Hexagonal AuBiS2 from first principles

This crystal was modelled from InSbS2 (P-6m2; itself made from NbInS2 by substitution) by replacing Sb by Bi, then replacing In by Au.

Method
We optimised the atoms and lattice with plane-wave PBEsol in GPAW, keeping the symmetry. We then ran the hybrid HSE06 (our DFT code) on the result. For comparison we relaxed it with the machine-learned potential PET-OMAD-S and r2SCAN (our DFT code).

Computing times, on virtual CPUs of a shared Intel Xeon (Granite Rapids) server
Method | k-points | One run
PBEsol (GPAW) | 10×10×4 | not given
r2SCAN (our DFT code) | 10×10×4 | 28 s on 1 CPU
HSE06 (our DFT code) | 6×6×2 | 1.7 min on 1 CPU
PET-OMAD-S | n/a | under 1 s on 1 CPU
One run is the wall time to compute the 4-atom cell from scratch, at fixed geometry with those k-points, plus any analysis of its bands, orbitals and charges, which differs between methods.

The cell's proportions changed by 22% as it relaxed. Spin-orbit coupling is left out of the properties listed below, though the crystal holds Bi. The formation energy's elemental references include the S8 molecule.

Structure
Hexagonal, P-6m2 (No. 187), with a = 4.074 Å, c = 7.661 Å
S 2g (0, 0, 0.297)
Au 1a (0, 0, 0)
Bi 1d (1/3, 2/3, 1/2)

Bi has 6 S at 2.82 Å.

Properties
Property | Method and value
Band gap (eV) | PBEsol gives 0.67, HSE06 gives 1.35, r2SCAN gives 0.94
Formation energy (eV/atom) | PBEsol gives −0.133, PET-OMAD-S gives −0.135, r2SCAN gives −0.210
Volume per atom (Å³) | PBEsol gives 27.53, PET-OMAD-S gives 27.13, r2SCAN gives 27.89
Harmonic-mean electron mass (m_e) | PBEsol gives 0.398, r2SCAN gives 0.409
Harmonic-mean hole mass (m_e) | PBEsol gives 0.47, r2SCAN gives 0.46

In PBEsol the gap is indirect.

Stability
At 0 K, PET-OMAD-S finds almost no stiffness against one strain.